Relaxed structures: BiSbSeTe2

In a sheet of BiSbSeTe2, every Bi atom was replaced by Sc, Ga or In. Each began in the structure of BiSbSeTe2, and the atoms and the in-plane lattice relaxed within its symmetry.

A sheet of InSbSeTe2, held on the lattice of BiSbSeTe2, relaxed in PBEsol (VASP):
5
Lattice="4.209 0 0 -2.1045 3.6451 0 0 0 20.3303" pbc="T T F"
Se 2.105 1.215 6.647
Sb 0 2.43 8.06
Te 0 0 10.034
In 2.105 1.215 11.985
Te 0 2.43 13.478
